Relaxed structures: TiMo2

The outermost plane of Ti on both faces of a (110) film of TiMo2 was replaced by Al, Nb or Ta. The film has 15 atoms in its cell. They relaxed, at the in-plane lattice that an earlier step gave it.

A (110) film of TiMo2, about 11 Å thick, relaxed in PBEsol:
15
Lattice="5.2283 -0.001 0 -1.8532 3.994 0 0 0 21.8043" pbc="T T F"
Mo 1.521 0.706 6.567
Ti -0.927 1.997 6.58
Mo 1.854 3.287 6.567
Ti 0 0 8.697
Mo 2.826 1.311 8.698
Mo 0.549 2.682 8.698
Mo 1.485 0.689 10.902
Ti -0.927 1.997 10.902
Mo 1.891 3.304 10.902
Ti 0 0 13.107
Mo 2.826 1.311 13.107
Mo 0.549 2.682 13.107
Mo 1.521 0.706 15.237
Ti -0.927 1.997 15.224
Mo 1.854 3.287 15.237

A (110) film of TiMo2, about 11 Å thick, with Al for the outermost Ti, relaxed in PBEsol:
15
Lattice="5.2283 -0.001 0 -1.8532 3.994 0 0 0 21.6704" pbc="T T F"
Mo 1.554 0.721 6.532
Al -0.927 1.997 6.471
Mo 1.821 3.272 6.532
Ti 0 0 8.568
Mo 2.821 1.309 8.646
Mo 0.554 2.684 8.646
Mo 1.459 0.677 10.835
Ti -0.927 1.997 10.835
Mo 1.916 3.316 10.835
Mo 2.821 1.309 13.024
Mo 0.554 2.684 13.024
Ti 0 0 13.102
Mo 1.554 0.721 15.139
Mo 1.821 3.272 15.139
Al -0.927 1.997 15.2

A (110) film of TiMo2, about 11 Å thick, with Nb for the outermost Ti, relaxed in PBEsol:
15
Lattice="5.2283 -0.001 0 -1.8532 3.994 0 0 0 21.6704" pbc="T T F"
Nb -0.927 1.997 6.436
Mo 1.477 0.685 6.475
Mo 1.898 3.308 6.475
Ti 0 0 8.636
Mo 2.826 1.311 8.618
Mo 0.549 2.682 8.618
Mo 1.485 0.689 10.835
Ti -0.927 1.997 10.835
Mo 1.89 3.304 10.835
Ti 0 0 13.034
Mo 2.826 1.311 13.052
Mo 0.549 2.682 13.052
Mo 1.477 0.685 15.195
Nb -0.927 1.997 15.234
Mo 1.898 3.308 15.195

A (110) film of TiMo2, about 11 Å thick, with Ta for the outermost Ti, relaxed in PBEsol:
15
Lattice="5.2283 -0.001 0 -1.8532 3.994 0 0 0 21.6704" pbc="T T F"
Mo 1.478 0.686 6.467
Ta -0.927 1.997 6.463
Mo 1.897 3.307 6.467
Ti 0 0 8.63
Mo 2.825 1.311 8.622
Mo 0.55 2.682 8.622
Mo 1.481 0.687 10.835
Ti -0.927 1.997 10.835
Mo 1.894 3.306 10.835
Ti 0 0 13.041
Mo 2.825 1.311 13.049
Mo 0.55 2.682 13.049
Mo 1.478 0.686 15.204
Ta -0.927 1.997 15.208
Mo 1.897 3.307 15.204
